Relaxed structures: SrMg4Ag2

Films of SrMg4Ag2 with (001) faces were cut to different thicknesses. Each has the bulk's composition, and bare surfaces. Indices refer to the conventional cell of the ordered crystal (P42/mnm). The in-plane lattice was held at the bulk's, and all atoms relaxed.

SrMg4Ag2 (P42/mnm), relaxed in PBEsol (VASP):
{"group": "P4_2/mnm", "cell": {"a": 8.458, "c": 4.556}, "sites": [["Ag", "4f", 0.2221, 0.7779, 0.5], ["Mg", "8i", 0.0896, 0.3419, 0.5], ["Sr", "2a", 0, 0, 0]]}

The (001) surface of SrMg4Ag2 (P42/mnm), 4.6 Å film, relaxed in r2SCAN (VASP):
14
Lattice="8.5067 0 0 0 8.5067 0 0 0 15.2782" pbc="T T F"
Mg 2.87 0.686 6.463
Mg 0.686 2.87 6.463
Mg 7.82 5.637 6.463
Mg 5.637 7.82 6.463
Sr 4.253 4.253 6.643
Ag 6.574 1.933 6.669
Ag 1.933 6.574 6.669
Sr 0 0 8.635
Ag 2.321 2.321 8.609
Ag 6.186 6.186 8.609
Mg 4.94 1.383 8.816
Mg 7.123 3.567 8.816
Mg 1.383 4.94 8.816
Mg 3.567 7.123 8.816

The (001) surface of SrMg4Ag2 (P42/mnm), 4.6 Å film, relaxed in PBEsol (VASP):
14
Lattice="8.4582 0 0 0 8.4582 0 0 0 15.2782" pbc="T T F"
Mg 2.849 0.677 6.45
Mg 0.677 2.849 6.45
Mg 7.781 5.61 6.45
Mg 5.61 7.781 6.45
Ag 6.53 1.929 6.683
Sr 4.229 4.229 6.685
Ag 1.929 6.53 6.683
Sr 0 0 8.593
Ag 2.3 2.3 8.595
Ag 6.158 6.158 8.595
Mg 4.906 1.381 8.829
Mg 7.078 3.552 8.829
Mg 1.381 4.906 8.829
Mg 3.552 7.078 8.829

The (001) surface of SrMg4Ag2 (P42/mnm), 6.8 Å film, relaxed in r2SCAN (VASP):
21
Lattice="8.5067 0 0 0 8.5067 0 0 0 17.5565" pbc="T T F"
Mg 2.896 0.716 6.566
Ag 6.627 1.879 6.624
Mg 0.716 2.896 6.566
Sr 4.253 4.253 6.595
Mg 7.79 5.611 6.566
Ag 1.879 6.627 6.624
Mg 5.611 7.79 6.566
Sr 0 0 8.778
Mg 4.98 1.354 8.778
Ag 2.412 2.412 8.778
Mg 7.153 3.527 8.778
Mg 1.354 4.98 8.778
Ag 6.095 6.095 8.778
Mg 3.527 7.153 8.778
Ag 6.627 1.879 10.933
Ag 1.879 6.627 10.933
Mg 2.896 0.716 10.99
Mg 0.716 2.896 10.99
Sr 4.253 4.253 10.961
Mg 7.79 5.611 10.99
Mg 5.611 7.79 10.99

The (001) surface of SrMg4Ag2 (P42/mnm), 6.8 Å film, relaxed in PBEsol (VASP):
21
Lattice="8.4582 0 0 0 8.4582 0 0 0 17.5565" pbc="T T F"
Mg 2.873 0.711 6.562
Ag 6.583 1.875 6.628
Mg 0.711 2.873 6.562
Sr 4.229 4.229 6.634
Mg 7.747 5.585 6.562
Ag 1.875 6.583 6.628
Mg 5.585 7.747 6.562
Sr 0 0 8.778
Mg 4.953 1.35 8.778
Ag 2.397 2.397 8.778
Mg 7.108 3.506 8.778
Mg 1.35 4.953 8.778
Ag 6.062 6.062 8.778
Mg 3.506 7.108 8.778
Ag 6.583 1.875 10.929
Sr 4.229 4.229 10.922
Ag 1.875 6.583 10.929
Mg 2.873 0.711 10.994
Mg 0.711 2.873 10.994
Mg 7.747 5.585 10.994
Mg 5.585 7.747 10.994

The (001) surface of SrMg4Ag2 (P42/mnm), 9.1 Å film, relaxed in r2SCAN (VASP):
28
Lattice="8.5067 0 0 0 8.5067 0 0 0 19.8347" pbc="T T F"
Mg 2.924 0.714 6.55
Mg 0.714 2.924 6.55
Mg 7.792 5.582 6.55
Mg 5.582 7.792 6.55
Ag 6.587 1.919 6.636
Sr 4.253 4.253 6.608
Ag 1.919 6.587 6.636
Ag 2.375 2.375 8.733
Ag 6.132 6.132 8.733
Sr 0 0 8.76
Mg 4.998 1.36 8.832
Mg 7.147 3.508 8.832
Mg 1.36 4.998 8.832
Mg 3.508 7.147 8.832
Mg 2.894 0.745 11.003
Mg 0.745 2.894 11.003
Mg 7.762 5.613 11.003
Mg 5.613 7.762 11.003
Ag 6.629 1.878 11.102
Sr 4.253 4.253 11.075
Ag 1.878 6.629 11.102
Sr 0 0 13.227
Ag 2.334 2.334 13.199
Ag 6.173 6.173 13.199
Mg 4.968 1.329 13.285
Mg 7.178 3.539 13.285
Mg 1.329 4.968 13.285
Mg 3.539 7.178 13.285

The (001) surface of SrMg4Ag2 (P42/mnm), 9.1 Å film, relaxed in PBEsol (VASP):
28
Lattice="8.4582 0 0 0 8.4582 0 0 0 19.8347" pbc="T T F"
Mg 2.898 0.708 6.555
Ag 6.547 1.911 6.649
Mg 0.708 2.898 6.555
Mg 7.751 5.56 6.555
Ag 1.911 6.547 6.649
Mg 5.56 7.751 6.555
Sr 4.229 4.229 6.655
Ag 2.361 2.361 8.739
Ag 6.097 6.097 8.739
Sr 0 0 8.766
Mg 4.968 1.36 8.837
Mg 7.098 3.49 8.837
Mg 1.36 4.968 8.837
Mg 3.49 7.098 8.837
Mg 2.869 0.739 10.997
Mg 0.739 2.869 10.997
Mg 7.719 5.589 10.997
Mg 5.589 7.719 10.997
Ag 6.59 1.868 11.096
Sr 4.229 4.229 11.069
Ag 1.868 6.59 11.096
Sr 0 0 13.179
Ag 2.318 2.318 13.186
Ag 6.14 6.14 13.186
Mg 4.937 1.331 13.28
Mg 7.127 3.522 13.28
Mg 1.331 4.937 13.28
Mg 3.522 7.127 13.28

The (001) surface of SrMg4Ag2 (P42/mnm), 11.4 Å film, relaxed in r2SCAN (VASP):
35
Lattice="8.5067 0 0 0 8.5067 0 0 0 22.113" pbc="T T F"
Mg 2.925 0.726 6.498
Mg 0.726 2.925 6.498
Mg 7.781 5.581 6.498
Mg 5.581 7.781 6.498
Ag 6.585 1.922 6.598
Sr 4.253 4.253 6.587
Ag 1.922 6.585 6.598
Sr 0 0 8.731
Ag 2.362 2.362 8.734
Ag 6.145 6.145 8.734
Mg 5 1.344 8.807
Mg 7.163 3.506 8.807
Mg 1.344 5 8.807
Mg 3.506 7.163 8.807
Mg 2.892 0.759 11.056
Ag 6.625 1.882 11.056
Mg 0.759 2.892 11.056
Sr 4.253 4.253 11.056
Mg 7.748 5.615 11.056
Ag 1.882 6.625 11.056
Mg 5.615 7.748 11.056
Mg 5 1.344 13.306
Mg 7.163 3.506 13.306
Mg 1.344 5 13.306
Mg 3.506 7.163 13.306
Sr 0 0 13.382
Ag 2.362 2.362 13.379
Ag 6.145 6.145 13.379
Ag 6.585 1.922 15.515
Sr 4.253 4.253 15.526
Ag 1.922 6.585 15.515
Mg 2.925 0.726 15.614
Mg 0.726 2.925 15.614
Mg 7.781 5.581 15.614
Mg 5.581 7.781 15.614

The (001) surface of SrMg4Ag2 (P42/mnm), 11.4 Å film, relaxed in PBEsol (VASP):
35
Lattice="8.4582 0 0 0 8.4582 0 0 0 22.113" pbc="T T F"
Mg 2.897 0.718 6.513
Mg 0.718 2.897 6.513
Mg 7.74 5.561 6.513
Mg 5.561 7.74 6.513
Ag 6.545 1.913 6.62
Sr 4.229 4.229 6.64
Ag 1.913 6.545 6.62
Sr 0 0 8.745
Ag 2.348 2.348 8.746
Ag 6.11 6.11 8.746
Mg 4.969 1.347 8.823
Mg 7.112 3.489 8.823
Mg 1.347 4.969 8.823
Mg 3.489 7.112 8.823
Mg 2.863 0.754 11.056
Ag 6.592 1.867 11.056
Mg 0.754 2.863 11.056
Sr 4.229 4.229 11.056
Mg 7.704 5.595 11.056
Ag 1.867 6.592 11.056
Mg 5.595 7.704 11.056
Mg 4.969 1.347 13.29
Mg 7.112 3.489 13.29
Mg 1.347 4.969 13.29
Mg 3.489 7.112 13.29
Sr 0 0 13.368
Ag 2.348 2.348 13.367
Ag 6.11 6.11 13.367
Ag 6.545 1.913 15.493
Sr 4.229 4.229 15.473
Ag 1.913 6.545 15.493
Mg 2.897 0.718 15.6
Mg 0.718 2.897 15.6
Mg 7.74 5.561 15.6
Mg 5.561 7.74 15.6
